Relaxed structures: Bi2Se

Biaxial strain was applied to Bi2Se in the (10-10) plane. Positive strain is tensile. The atoms and the rest of the lattice relaxed, so that the only stress is the imposed one.

Bi2Se (P-3m1), relaxed in r2SCAN (VASP):
{"group": "P-3m1", "cell": {"a": 4.237, "c": 24.44}, "sites": [["Bi", "2c", 0, 0, 0.1305], ["Bi", "2d", "1/3", "2/3", 0.0551], ["Bi", "2d", "1/3", "2/3", 0.2938], ["Bi", "2d", "1/3", "2/3", 0.5378], ["Se", "2c", 0, 0, 0.3611], ["Se", "2d", "1/3", "2/3", 0.7763]]}

Bi2Se (P-3m1), relaxed in PBE (GPAW):
{"group": "P-3m1", "cell": {"a": 4.247, "c": 24.434}, "sites": [["Bi", "2c", 0, 0, 0.1314], ["Bi", "2d", "1/3", "2/3", 0.0535], ["Bi", "2d", "1/3", "2/3", 0.294], ["Bi", "2d", "1/3", "2/3", 0.5389], ["Se", "2c", 0, 0, 0.362], ["Se", "2d", "1/3", "2/3", 0.7775]]}

Bi2Se (P-3m1), +1% biaxial strain in the (10-10) plane, relaxed in r2SCAN (VASP):
{"group": "C2/m", "cell": {"a": 7.274, "b": 4.28, "c": 24.691, "beta": 90.4}, "sites": [["Bi", "4i", 0.005, 0, 0.8686], ["Bi", "4i", 0.1673, 0.5, 0.4626], ["Bi", "4i", 0.1676, 0.5, 0.706], ["Bi", "4i", 0.1691, 0.5, 0.9435], ["Se", "4i", 0.0006, 0, 0.6394], ["Se", "4i", 0.1672, 0.5, 0.2243]]}

Bi2Se (P-3m1), +1% biaxial strain in the (10-10) plane, relaxed in PBE (GPAW):
{"group": "C2/m", "cell": {"a": 7.284, "b": 4.292, "c": 24.656, "beta": 90.46}, "sites": [["Bi", "4i", 0.0043, 0, 0.868], ["Bi", "4i", 0.1673, 0.5, 0.4614], ["Bi", "4i", 0.1678, 0.5, 0.7059], ["Bi", "4i", 0.1681, 0.5, 0.9454], ["Se", "4i", 0.001, 0, 0.6384], ["Se", "4i", 0.1668, 0.5, 0.223]]}

Bi2Se (P-3m1), +2% biaxial strain in the (10-10) plane, relaxed in r2SCAN (VASP):
{"group": "C2/m", "cell": {"a": 7.209, "b": 4.323, "c": 24.936, "beta": 90.72}, "sites": [["Bi", "4i", 0.0133, 0, 0.8675], ["Bi", "4i", 0.1685, 0.5, 0.4631], ["Bi", "4i", 0.17, 0.5, 0.7057], ["Bi", "4i", 0.1736, 0.5, 0.9417], ["Se", "4i", 0.0027, 0, 0.6398], ["Se", "4i", 0.1667, 0.5, 0.2249]]}

Bi2Se (P-3m1), +2% biaxial strain in the (10-10) plane, relaxed in PBE (GPAW):
{"group": "C2/m", "cell": {"a": 7.22, "b": 4.334, "c": 24.901, "beta": 90.88}, "sites": [["Bi", "4i", 0.0083, 0, 0.8674], ["Bi", "4i", 0.168, 0.5, 0.4618], ["Bi", "4i", 0.1689, 0.5, 0.7059], ["Bi", "4i", 0.1701, 0.5, 0.9442], ["Se", "4i", 0.002, 0, 0.639], ["Se", "4i", 0.1667, 0.5, 0.2235]]}

Bi2Se (P-3m1), +3% biaxial strain in the (10-10) plane, relaxed in r2SCAN (VASP):
{"group": "C2/m", "cell": {"a": 7.158, "b": 4.365, "c": 25.179, "beta": 90.57}, "sites": [["Bi", "4i", 0.0178, 0, 0.8664], ["Bi", "4i", 0.1712, 0.5, 0.4637], ["Bi", "4i", 0.1712, 0.5, 0.7053], ["Bi", "4i", 0.1727, 0.5, 0.9397], ["Se", "4i", 0.0057, 0, 0.6402], ["Se", "4i", 0.1687, 0.5, 0.2259]]}

Bi2Se (P-3m1), +3% biaxial strain in the (10-10) plane, relaxed in PBE (GPAW):
{"group": "C2/m", "cell": {"a": 7.167, "b": 4.377, "c": 25.145, "beta": 91.13}, "sites": [["Bi", "4i", 0.0121, 0, 0.8668], ["Bi", "4i", 0.1693, 0.5, 0.4623], ["Bi", "4i", 0.1699, 0.5, 0.7059], ["Bi", "4i", 0.1713, 0.5, 0.9429], ["Se", "4i", 0.0035, 0, 0.6398], ["Se", "4i", 0.167, 0.5, 0.224]]}

Bi2Se (P-3m1), +3% biaxial strain in the (10-10) plane, other dimensions held, relaxed in r2SCAN (VASP):
{"group": "C2/m", "cell": {"a": 7.341, "b": 4.365, "c": 25.179, "beta": 90.0}, "sites": [["Bi", "4i", 0.0201, 0, 0.1332], ["Bi", "4i", 0.1677, 0.5, 0.2939], ["Bi", "4i", 0.1696, 0.5, 0.5356], ["Bi", "4i", 0.1743, 0.5, 0.0611], ["Se", "4i", 0.002, 0, 0.6419], ["Se", "4i", 0.1757, 0.5, 0.7744]]}

Bi2Se (P-3m1), +3% biaxial strain in the (10-10) plane, other dimensions held, relaxed in PBE (GPAW):
{"group": "C2/m", "cell": {"a": 7.36, "b": 4.377, "c": 25.144, "beta": 90.0}, "sites": [["Bi", "4i", 0.0123, 0, 0.133], ["Bi", "4i", 0.1692, 0.5, 0.2936], ["Bi", "4i", 0.1692, 0.5, 0.0582], ["Bi", "4i", 0.1693, 0.5, 0.5369], ["Se", "4i", 0.0024, 0, 0.3588], ["Se", "4i", 0.1708, 0.5, 0.7758]]}
